Computed properties of K5PtAgO2 (P4/mmm)

K5PtAgO2 was built from K5PtAuO2 (P4/mmm) by replacing Au by Ag.

Method
We optimised the atoms and lattice with plane-wave r2SCAN in VASP, keeping the symmetry. We then ran the hybrid HSE06 (VASP) on the result. For comparison we relaxed it with PBEsol (VASP) and the machine-learned potential MACE-MPA-0.

Computing times, on virtual CPUs of a shared AMD EPYC server
Method | k-points | One run
r2SCAN (VASP) | 6×6×3 | 5.1 min on 4 CPUs
PBEsol (VASP) | 6×6×3 | 3.5 min on 1 CPU
revTPSS (VASP) | 6×6×3 | 2.3 min on 6 CPUs
HSE06 (VASP) | 6×6×4 | 26 min on 16 CPUs
sX-LDA (VASP) | 3×3×2 | 9.5 min on 12 CPUs
MACE-MPA-0 | n/a | under 1 s on 1 CPU
One run is the wall time to compute the 9-atom cell from scratch, at fixed geometry with those k-points, plus any analysis of its bands, orbitals and charges, which differs between methods. HSE06 (VASP) takes its exact exchange from every second k-point along each axis.

Spin-orbit coupling is left out of the properties listed below, though the crystal holds Pt. The density of states is a broadened average over interpolated bands, and can be 20% or more from the value at the Fermi level itself.

Properties
Property | r2SCAN | HSE06 | PBEsol | MACE-MPA-0
Band gap (eV) | 0.10 | 0.70 | 0.00 | n/a
Formation energy (eV/atom) | −0.758 | n/a | −0.648 | −0.761
Volume per atom (Å³) | 28.95 | n/a | 28.58 | 30.35
Bulk modulus (GPa) | 24 | n/a | 23 | 18
Density of states at E_F (states/eV per atom) | n/a | n/a | 1.01 | n/a
Shear modulus (GPa) | 13 | n/a | 12 | 11
Debye temperature from elasticity (K) | 212 | n/a | 205 | 199

Stability
At 0 K, MACE-MPA-0 finds no imaginary vibration in a supercell of 36 atoms.

Structure
The crystal is tetragonal (P4/mmm). Its primitive cell in extended XYZ format, in Å:
9
Lattice="5.3229 0 0 0 5.3229 0 0 0 9.1973" pbc="T T T"
O 0 0 2.548
O 0 0 6.649
K 0 0 0
K 0 2.661 2.698
K 0 2.661 6.499
K 2.661 0 2.698
K 2.661 0 6.499
Pt 0 0 4.599
Ag 2.661 2.661 0